InGaAl2O6 (Pm)

This crystal was derived from GaAlO3 (Cm; itself made from Ga2O3 by substitution) by making a 2 + 2 superlattice of Ga and In (100) planes (on the ordered crystal's own axes).

Structure relaxed by PBEsol in the program Quantum ESPRESSO. Also run on that structure: the hybrid PBE0@PBE (GPAW) and r2SCAN (VASP). Relaxed separately: the machine-learned potential SevenNet-0.

Computing times, on virtual CPUs of a shared server
Method | k-points | One run
PBEsol (Quantum ESPRESSO) | 7×4×2 | 3.8 min on 8 CPUs
r2SCAN (VASP) | 7×4×2 | not given
PBE0@PBE (GPAW) | 4×2×1 | not given
SevenNet-0 | n/a | under 1 s on 1 CPU
One run is the wall time to compute the 20-atom cell from scratch, at fixed geometry with those k-points, plus any analysis of its bands, orbitals and charges, which differs between methods.

The crystal is monoclinic (Pm). Its primitive cell in POSCAR format:
InGaAl2O6
1.0
0 -3.047 0
-5.982 0 -0.0133
-2.994 0 -11.7792
O Al In Ga
12 4 2 2
Direct
0.5 0.2616 0.9936
0 0.7824 0.4924
0 0.2434 0.5016
0.5 0.7448 0.014
0.5 0.9148 0.6844
0 0.3987 0.1661
0 0.6194 0.8439
0.5 0.1355 0.3174
0 0.0371 0.8512
0.5 0.5189 0.3228
0.5 0.4063 0.6696
0 0.9375 0.168
0.5 0.849 0.8526
0 0.3304 0.3348
0.5 0.1997 0.5868
0 0.7068 0.0933
0 0.6553 0.6635
0.5 0.7922 0.3846
0.5 0.1701 0.1524
0 0.2961 0.9071

Band gap (eV): PBEsol gives 2.49, PBE0@PBE gives 4.98, r2SCAN gives 3.19
Formation energy (eV/atom): PBEsol gives −2.331, SevenNet-0 gives −2.304
Volume per atom (Å³): PBEsol gives 10.73, SevenNet-0 gives 11.11
Bulk modulus (GPa): SevenNet-0 gives 145
Harmonic-mean electron mass (m_e): PBEsol gives 0.299, r2SCAN gives 0.328

In PBEsol the gap is nearly direct in this ordered cell; the valence edge is mainly O p.

At 0 K, SevenNet-0 finds no imaginary vibration in a supercell of 40 atoms.